HfSnZr2O6Te2 (Fmm2)

HfSnZr2O6Te2 was derived from HfZrO3S (Pmm2; itself made from HfO2 by substitution) by replacing 50% of the Hf by Sn in an ordered pattern, then replacing S by Te.

We optimised the atoms and lattice with plane-wave PBEsol, keeping the symmetry. For comparison we relaxed it with the machine-learned potential SevenNet-0.

Computing times, on virtual CPUs of a shared Intel Xeon (Granite Rapids) server
Method | k-points | One run
PBEsol | 7×7×7 | 4.4 min on 2 CPUs
r2SCAN | 7×7×7 | 2.1 min on 4 CPUs
SevenNet-0 | n/a | under 1 s on 1 CPU
One run is the wall time to compute the 12-atom cell from scratch, at fixed geometry with those k-points, plus any analysis of its bands, orbitals and charges, which differs between methods.

The cell's proportions changed by 44% as it relaxed. A machine-learned potential finds that this structure, once disturbed, distorts and gains at least 55 meV per atom. The density of states is a broadened average over interpolated bands, and can be 20% or more from the value at the Fermi level itself. The orbitals' densities at the program's own Fermi level add up to more than the PBEsol density of states. Two such values in three are over 10% too low, and some by half.

The crystal is orthorhombic (Fmm2). Its primitive cell in POSCAR format:
HfSnZr2O6Te2
1.0
0 4.0077 8.4908
3.3683 0 8.4908
3.3683 4.0077 0
O Te Zr Sn Hf
6 2 2 1 1
Direct
0.2253 0.7385 0.7615
0.7385 0.2253 0.2747
0.8797 0.3933 0.1067
0.3933 0.8797 0.6203
0.3485 0.825 0.1515
0.825 0.3485 0.675
0.6112 0.028 0.8888
0.028 0.6112 0.472
0.0433 0.0433 0.9567
0.5433 0.5433 0.4567
0.1942 0.1942 0.3058
0.6697 0.6697 0.8303

Formation energy (eV/atom): PBEsol gives −2.307, SevenNet-0 gives −2.335
Volume per atom (Å³): PBEsol gives 19.10, SevenNet-0 gives 20.50
Bulk modulus (GPa): SevenNet-0 gives 28
Density of states within 0.4 eV of E_F (states/eV per atom): PBEsol gives 0.14

It has no band gap in PBEsol.

At 0 K, SevenNet-0 finds a vibration that is very soft or unstable.